Monoclinic YScTa2Ir4P4 from first principles

This crystal was built from YNbIr2Sb2 (Pmn21) by replacing Nb by Ta, then making a 1 + 1 superlattice of Y and Sc (100) planes ({110} on the underlying cubic axes), then replacing Sb by P.

Structure relaxed by HSE06 in the program VASP. Also run on that structure: TPSS (VASP). Relaxed separately: r2SCAN (VASP) and the machine-learned potential PET-OMAD-S.

Computing times, on virtual CPUs of a shared Intel Xeon server
Method | k-points | One run
HSE06 (VASP) | 4×3×2 | 12 min on 16 CPUs
r2SCAN (VASP) | 6×4×3 | 4.9 min on 2 CPUs
TPSS (VASP) | 6×4×3 | 8.8 min on 1 CPU
MVS (VASP) | 6×4×3 | 7 min on 1 CPU
HSE03 (VASP) | 3×2×2 | 4.8 min on 8 CPUs
PET-OMAD-S | n/a | under 1 s on 1 CPU
One run is the wall time to compute the 12-atom cell from scratch, at fixed geometry with those k-points, plus any analysis of its bands, orbitals and charges, which differs between methods. Semilocal runs correct the energies, forces and stresses of HSE06 (VASP) for a coarse k-mesh, and a single run's time leaves them out.

Spin-orbit coupling is left out of the properties listed below, though the crystal holds Ir. The formation energy's elemental references include orthorhombic P. The HSE06 k-mesh is coarse, which can put its gap about 0.05 eV off.

The crystal is monoclinic (Pm). Its primitive cell in POSCAR format:
YScTa2Ir4P4
1.0
0 0 -4.2067
0.0346 -5.9468 0
-8.4875 0.0486 0
Sc Y Ta P Ir
1 1 2 4 4
Direct
0 0.011 0.8747
0.5 0.5057 0.1213
0 0.0014 0.3813
0.5 0.5071 0.6215
0 0.5113 0.867
0.5 0.0027 0.1228
0 0.504 0.3754
0.5 0.0121 0.6311
0 0.2682 0.6153
0.5 0.7669 0.3918
0 0.2246 0.1449
0.5 0.7541 0.8529

Property | Method and value
Band gap (eV) | HSE06 gives 1.08, r2SCAN gives 0.57, TPSS gives 0.43
Formation energy (eV/atom) | HSE06 gives −0.953, r2SCAN gives −0.876, PET-OMAD-S gives −0.717
Volume per atom (Å³) | HSE06 gives 17.69, r2SCAN gives 17.95, PET-OMAD-S gives 17.71
Bulk modulus (GPa) | PET-OMAD-S gives 162
Harmonic-mean electron mass (m_e) | r2SCAN gives 0.227

In HSE06 the gap is nearly direct; the conduction edge is mainly P s and Ir s.

At 0 K, PET-OMAD-S finds no imaginary vibration at the zone centre.